Computed properties of Y4TiSb5 (I4/m)

This crystal was modelled from Y4ScSb5 (I4/m) by replacing Sc by Ti.

r2SCAN: meta-GGA DFT (VASP), gave the structure
PBEsol: plane-wave DFT (VASP), relaxed for itself
MACE-MPA-0: machine-learned potential, relaxed for itself

Computing times, on virtual CPUs of a shared Intel Xeon server
Method | k-points | One run
r2SCAN (VASP) | 7×7×7 | 6.4 min on 12 CPUs
PBEsol (VASP) | 7×7×7 | 3.4 min on 6 CPUs
mBEEF (VASP) | 7×7×7 | 20 min on 4 CPUs
MACE-MPA-0 | n/a | under 1 s on 1 CPU
One run is the wall time to compute the 10-atom cell from scratch, at fixed geometry with those k-points, plus any analysis of its bands, orbitals and charges, which differs between methods.

The density of states is a broadened average over interpolated bands, and can be 20% or more from the value at the Fermi level itself.

data_Y4TiSb5
_symmetry_space_group_name_H-M 'I4/m'
_symmetry_Int_Tables_number 87
_cell_length_a 9.601
_cell_length_b 9.601
_cell_length_c 6.113
_cell_angle_alpha 90
_cell_angle_beta 90
_cell_angle_gamma 90
loop_
_atom_site_label
_atom_site_fract_x
_atom_site_fract_y
_atom_site_fract_z
Ti1 0 0 0
Y1 0.198 0.407 0
Sb1 0 0 0.5
Sb2 0.284 0.097 0

Property | Method and value
Formation energy (eV/atom) | r2SCAN gives −1.153, PBEsol gives −0.983, MACE-MPA-0 gives −0.955
Volume per atom (Å³) | r2SCAN gives 28.18, PBEsol gives 26.98, MACE-MPA-0 gives 28.24
Bulk modulus (GPa) | MACE-MPA-0 gives 61
Density of states at E_F (states/eV per atom) | r2SCAN gives 0.47, PBEsol gives 0.45

It has no band gap in r2SCAN, and the states at the Fermi level are mainly Ti d.

At 0 K, MACE-MPA-0 finds no imaginary vibration in a supercell of 80 atoms.